Mn2SeSO8 (Amm2)

Mn2SeSO8 was derived from CuSeO4 (Cmcm) by replacing 50% of the Se by S in an ordered pattern, then replacing Cu by Mn.

We optimised the atoms and lattice with plane-wave PBEsol in VASP, keeping the symmetry. For comparison we relaxed it with the machine-learned potential MACE-MPA-0.

Computing times, on virtual CPUs of a shared server
Method | k-points | One run
PBEsol (VASP) | 5×5×4 | 3.2 min on 2 CPUs
MACE-MPA-0 | n/a | under 1 s on 1 CPU
One run is the wall time to compute the 12-atom cell from scratch, at fixed geometry with those k-points, plus any analysis of its bands, orbitals and charges, which differs between methods.

The formation energy's elemental references include antiferromagnetic fcc Mn and the S8 molecule. The spins were started parallel, and another order may lie lower.

data_Mn2SeSO8
_symmetry_space_group_name_H-M 'Amm2'
_symmetry_Int_Tables_number 38
_cell_length_a 6.748
_cell_length_b 5.442
_cell_length_c 8.173
_cell_angle_alpha 90
_cell_angle_beta 90
_cell_angle_gamma 90
loop_
_atom_site_label
_atom_site_fract_x
_atom_site_fract_y
_atom_site_fract_z
O1 0.181 0 0.7483
O2 0.2928 0 0.2439
O3 0.5 0.2533 0.4717
O4 0 0.2749 0.0399
Mn1 0.2448 0 0.9966
S1 0 0 0.6478
Se1 0.5 0 0.3514

Mn has 6 O at 2.05 to 2.26 Å; Se has 4 O at 1.65 to 1.69 Å; S has 4 O at 1.47 to 1.51 Å.

Property | PBEsol | MACE-MPA-0
Band gap (eV) | 0.51 | n/a
Formation energy (eV/atom) | −1.233 | n/a
Spin moment per atom (μB) | 0.83 | n/a
Volume per atom (Å³) | 12.51 | 13.54
Bulk modulus (GPa) | n/a | 60
Harmonic-mean electron mass (m_e) | 1.252 | n/a

In PBEsol the valence edge is mainly Mn d and O p. In GPAW, PBEsol gives a band gap of 0.43 eV.

At 0 K, MACE-MPA-0 finds no imaginary vibration in a supercell of 48 atoms.